Computed properties of C8H6N2O2Se4 (P-1)

C8H6N2O2Se4 was built from C8H6N2O2S4 (P-1) by replacing S by Se.

Structure relaxed by r2SCAN+D3(BJ) in our DFT code. Also run on that structure: the hybrid HSE06+D3(BJ) (our DFT code). Relaxed separately: rVV10 (our DFT code).

Computing times, on virtual CPUs of a shared AMD EPYC server
Method | k-points | One run
r2SCAN+D3(BJ) (our DFT code) | 6×6×3 | 2.3 min on 2 CPUs
r2SCAN+D3(BJ) (VASP) | 6×6×3 | not given
rVV10 (our DFT code) | 6×6×3 | 2.7 min on 1 CPU
r2SCAN+D3(BJ)-ATM (our DFT code) | 6×6×3 | 1.8 min on 1 CPU
r2SCANh (VASP) | 4×3×2 | not given
HSE06+D3(BJ) (our DFT code) | 6×6×3 | 6.8 min on 12 CPUs
One run is the wall time to compute the 22-atom cell from scratch, at fixed geometry with those k-points, plus any analysis of its bands, orbitals and charges, which differs between methods.

The cell's proportions changed by 24% as it relaxed. The formation energy's elemental references include diamond-cubic C.

data_C8H6N2O2Se4
_symmetry_space_group_name_H-M 'P-1'
_symmetry_Int_Tables_number 2
_cell_length_a 4.691
_cell_length_b 6.007
_cell_length_c 10.576
_cell_angle_alpha 76.92
_cell_angle_beta 86.46
_cell_angle_gamma 81.93
loop_
_atom_site_label
_atom_site_fract_x
_atom_site_fract_y
_atom_site_fract_z
H1 0.2457 0.0797 0.9395
H2 0.9861 0.0235 0.1545
H3 0.605 0.0857 0.1755
C1 0.413 0.4801 0.5536
C2 0.4353 0.2556 0.6438
C3 0.0482 0.4467 0.7477
C4 0.2198 0.0408 0.8455
N1 0.2276 0.2496 0.7443
O1 0.6148 0.0924 0.6326
Se1 0.1242 0.6911 0.6061
Se2 0.221 0.5181 0.1284

Band gap (eV): r2SCAN+D3(BJ) gives 0.84, HSE06+D3(BJ) gives 1.31, rVV10 gives 0.51
Formation energy (eV/atom): r2SCAN+D3(BJ) gives −0.098, rVV10 gives −0.099
Volume per atom (Å³): r2SCAN+D3(BJ) gives 13.06, rVV10 gives 13.01
Harmonic-mean hole mass (m_e): r2SCAN+D3(BJ) gives 0.51, HSE06+D3(BJ) gives 0.52, rVV10 gives 0.40

In r2SCAN+D3(BJ) the gap is nearly direct; the valence edge is mainly Se p; the conduction edge is mainly C p and O p.